Crystal record: Tl4C2Ge (R3m)

This crystal was modelled from Al4C2Si (R3m; itself made from Al4C3 by substitution) by replacing Si by Ge, then replacing Al by Tl.

Method
rev-vdW-DF2: plane-wave DFT (VASP), gave the structure

Computing times, on virtual CPUs of a shared server
Method | k-points | One run
rev-vdW-DF2 (VASP) | 11×11×11 | 3.3 min on 6 CPUs
r2SCAN+rVV10 (VASP) | 11×11×11 | 6.8 min on 8 CPUs
One run is the wall time to compute the 7-atom cell from scratch, at fixed geometry with those k-points, plus any analysis of its bands, orbitals and charges, which differs between methods.

A machine-learned potential finds that this structure, once disturbed, distorts and gains at least 71 meV per atom. The density of states is a broadened average over interpolated bands, and can be 20% or more from the value at the Fermi level itself. The formation energy's elemental references include diamond-cubic C.

Properties
Property | rev-vdW-DF2
Formation energy (eV/atom) | 1.202
Volume per atom (Å³) | 23.06
Density of states at E_F (states/eV per atom) | 0.39

It has no band gap in rev-vdW-DF2, and the states at the Fermi level are mainly C p and Tl p.

Stability
In rev-vdW-DF2 it is unstable against its elements.

Structure
{"space_group": "R3m (No. 160, hexagonal axes)", "abc_angstrom": [3.706, 3.706, 40.714], "angles": [90, 90, 120], "sites": [["C", "3a", 0, 0, 0.7657], ["C", "3a", 0, 0, 0.0119], ["Tl", "3a", 0, 0, 0.8515], ["Tl", "3a", 0, 0, 0.1118], ["Tl", "3a", 0, 0, 0.7081], ["Tl", "3a", 0, 0, 0.3098], ["Ge", "3a", 0, 0, 0.2412]]}